Relaxed structures: YScTi4Co2

Hydrostatic pressure was applied to YScTi4Co2. The atoms and the lattice relaxed at each pressure.

YScTi4Co2 (Pm), relaxed in r2SCAN (VASP):
{"group": "Pm", "cell": {"a": 5.974, "b": 3.132, "c": 7.758, "beta": 100.7}, "sites": [["Co", "1a", 0.6874, 0, 0.261], ["Co", "1b", 0.3187, 0.5, 0.7305], ["Sc", "1a", 0.2335, 0, 0.4428], ["Ti", "1a", 0.1018, 0, 0.868], ["Ti", "1a", 0.5902, 0, 0.8809], ["Ti", "1b", 0.3984, 0.5, 0.1275], ["Ti", "1b", 0.9117, 0.5, 0.1342], ["Y", "1b", 0.7582, 0.5, 0.5551]]}

YScTi4Co2 (Pm), relaxed in PBEsol (VASP):
{"group": "Pm", "cell": {"a": 5.878, "b": 3.106, "c": 7.627, "beta": 100.66}, "sites": [["Co", "1a", 0.6864, 0, 0.2653], ["Co", "1b", 0.3159, 0.5, 0.727], ["Sc", "1a", 0.2356, 0, 0.441], ["Ti", "1a", 0.0982, 0, 0.8704], ["Ti", "1a", 0.5935, 0, 0.8821], ["Ti", "1b", 0.3982, 0.5, 0.1247], ["Ti", "1b", 0.9111, 0.5, 0.1314], ["Y", "1b", 0.7612, 0.5, 0.5581]]}

YScTi4Co2 (Pm), at 2.5 GPa, relaxed in r2SCAN (VASP):
{"group": "Pm", "cell": {"a": 5.916, "b": 3.105, "c": 7.698, "beta": 100.65}, "sites": [["Co", "1a", 0.6875, 0, 0.2639], ["Co", "1b", 0.3176, 0.5, 0.7276], ["Sc", "1a", 0.234, 0, 0.4415], ["Ti", "1a", 0.0998, 0, 0.8686], ["Ti", "1a", 0.5919, 0, 0.8813], ["Ti", "1b", 0.3975, 0.5, 0.127], ["Ti", "1b", 0.9125, 0.5, 0.1334], ["Y", "1b", 0.7592, 0.5, 0.5567]]}

YScTi4Co2 (Pm), at 2.5 GPa, relaxed in PBEsol (VASP):
{"group": "Pm", "cell": {"a": 5.825, "b": 3.079, "c": 7.572, "beta": 100.6}, "sites": [["Co", "1a", 0.6863, 0, 0.2677], ["Co", "1b", 0.3153, 0.5, 0.7245], ["Sc", "1a", 0.236, 0, 0.4397], ["Ti", "1a", 0.0963, 0, 0.8706], ["Ti", "1a", 0.5952, 0, 0.8826], ["Ti", "1b", 0.397, 0.5, 0.1243], ["Ti", "1b", 0.9122, 0.5, 0.1313], ["Y", "1b", 0.7619, 0.5, 0.5595]]}

YScTi4Co2 (Pm), at 5 GPa, relaxed in r2SCAN (VASP):
{"group": "Pm", "cell": {"a": 5.866, "b": 3.08, "c": 7.646, "beta": 100.6}, "sites": [["Co", "1a", 0.6875, 0, 0.2663], ["Co", "1b", 0.3167, 0.5, 0.725], ["Sc", "1a", 0.2344, 0, 0.4404], ["Ti", "1a", 0.0981, 0, 0.8691], ["Ti", "1a", 0.5934, 0, 0.8817], ["Ti", "1b", 0.3966, 0.5, 0.1266], ["Ti", "1b", 0.9133, 0.5, 0.1329], ["Y", "1b", 0.76, 0.5, 0.558]]}

YScTi4Co2 (Pm), at 5 GPa, relaxed in PBEsol (VASP):
{"group": "Pm", "cell": {"a": 5.779, "b": 3.054, "c": 7.523, "beta": 100.53}, "sites": [["Co", "1a", 0.6861, 0, 0.2698], ["Co", "1b", 0.3148, 0.5, 0.7223], ["Sc", "1a", 0.2362, 0, 0.4385], ["Ti", "1a", 0.0948, 0, 0.8706], ["Ti", "1a", 0.5967, 0, 0.8831], ["Ti", "1b", 0.3959, 0.5, 0.1238], ["Ti", "1b", 0.9131, 0.5, 0.1312], ["Y", "1b", 0.7624, 0.5, 0.5607]]}

YScTi4Co2 (Pm), at 10 GPa, relaxed in r2SCAN (VASP):
{"group": "Pm", "cell": {"a": 5.779, "b": 3.033, "c": 7.557, "beta": 100.48}, "sites": [["Co", "1a", 0.6874, 0, 0.2704], ["Co", "1b", 0.3154, 0.5, 0.7208], ["Sc", "1a", 0.235, 0, 0.4384], ["Ti", "1a", 0.0953, 0, 0.8695], ["Ti", "1a", 0.596, 0, 0.8826], ["Ti", "1b", 0.395, 0.5, 0.1256], ["Ti", "1b", 0.9146, 0.5, 0.1324], ["Y", "1b", 0.7614, 0.5, 0.5602]]}

YScTi4Co2 (Pm), at 10 GPa, relaxed in PBEsol (VASP):
{"group": "Pm", "cell": {"a": 5.696, "b": 3.009, "c": 7.439, "beta": 100.38}, "sites": [["Co", "1a", 0.6856, 0, 0.2735], ["Co", "1b", 0.3144, 0.5, 0.7185], ["Sc", "1a", 0.2364, 0, 0.4364], ["Ti", "1a", 0.0924, 0, 0.8706], ["Ti", "1a", 0.5995, 0, 0.8843], ["Ti", "1b", 0.3938, 0.5, 0.1227], ["Ti", "1b", 0.9147, 0.5, 0.1312], ["Y", "1b", 0.7632, 0.5, 0.5628]]}
